Relaxed structures: SnBi4Te7

One point defect at a time was put into SnBi4Te7: Bi-on-Te antisite (site 1 of 4); Te-on-Bi antisite (site 2 of 2). The perfect cell has 36 atoms. Its lattice was held, and the atoms relaxed.

SnBi4Te7 (P-3m1), relaxed in rev-vdW-DF2 (VASP):
{"group": "P-3m1", "cell": {"a": 4.439, "c": 24.131}, "sites": [["Bi", "2d", "1/3", "2/3", 0.5843], ["Bi", "2d", "1/3", "2/3", 0.8373], ["Sn", "1a", 0, 0, 0], ["Te", "1b", 0, 0, 0.5], ["Te", "2c", 0, 0, 0.2344], ["Te", "2d", "1/3", "2/3", 0.0776], ["Te", "2d", "1/3", "2/3", 0.3436]]}

A neutral Bi-on-Te antisite (site 1 of 4) in SnBi4Te7 (P-3m1), 36-atom cell, relaxed in rev-vdW-DF2 (VASP):
{"group": "P-31m", "cell": {"a": 7.688, "c": 24.131}, "sites": [["Bi", "1b", 0, 0, 0.5], ["Bi", "6k", 0, 0.3286, 0.4158], ["Bi", "6k", 0, 0.3323, 0.1638], ["Sn", "1a", 0, 0, 0], ["Sn", "2c", "1/3", "2/3", 0], ["Te", "2d", "1/3", "2/3", 0.5], ["Te", "2e", 0, 0, 0.2362], ["Te", "4h", "1/3", "2/3", 0.2354], ["Te", "6k", 0, 0.3302, 0.6573], ["Te", "6k", 0, 0.3336, 0.9226]]}

A neutral Te-on-Bi antisite (site 2 of 2) in SnBi4Te7 (P-3m1), 36-atom cell, relaxed in rev-vdW-DF2 (VASP):
{"group": "P31m", "cell": {"a": 7.688, "c": 24.131}, "sites": [["Bi", "1a", 0, 0, 0.8349], ["Bi", "2b", "1/3", "2/3", 0.5847], ["Bi", "2b", "1/3", "2/3", 0.8357], ["Bi", "3c", 0, 0.6653, 0.418], ["Bi", "3c", 0, 0.6669, 0.1626], ["Sn", "3c", 0, 0.3334, 0.9989], ["Te", "1a", 0, 0, 0.0765], ["Te", "1a", 0, 0, 0.346], ["Te", "1a", 0, 0, 0.5858], ["Te", "2b", "1/3", "2/3", 0.0766], ["Te", "2b", "1/3", "2/3", 0.3463], ["Te", "3c", 0, 0.3322, 0.5024], ["Te", "3c", 0, 0.3337, 0.2343], ["Te", "3c", 0, 0.3367, 0.7631], ["Te", "3c", 0, 0.6674, 0.9206], ["Te", "3c", 0, 0.6691, 0.6568]]}
